Relaxed structures: Nb2MnB2

In Nb2MnB2, the spins of the Mn atoms were started parallel, alternating in sign from one plane of Mn to the next, or absent. The atoms, the lattice and the sizes of the moments relaxed in each state.

Nb2MnB2 (P4/mbm), spins ferromagnetic, relaxed in PBEsol (VASP):
{"group": "P4/mbm", "cell": {"a": 5.8, "c": 3.278}, "sites": [["B", "4g", 0.1128, 0.3872, 0], ["Mn", "2a", 0, 0, 0], ["Nb", "4h", 0.1797, 0.6797, 0.5]]}

Nb2MnB2 (P4/mbm), spins alternating (100) planes, relaxed in PBEsol (VASP):
{"group": "P4/mbm", "cell": {"a": 5.801, "c": 3.276}, "sites": [["B", "4g", 0.1128, 0.3872, 0], ["Mn", "2a", 0, 0, 0], ["Nb", "4h", 0.1797, 0.6797, 0.5]]}

Nb2MnB2 (P4/mbm), no spin, relaxed in PBEsol (VASP):
{"group": "P4/mbm", "cell": {"a": 5.802, "c": 3.271}, "sites": [["B", "4g", 0.1129, 0.3871, 0], ["Mn", "2a", 0, 0, 0], ["Nb", "4h", 0.1796, 0.6796, 0.5]]}
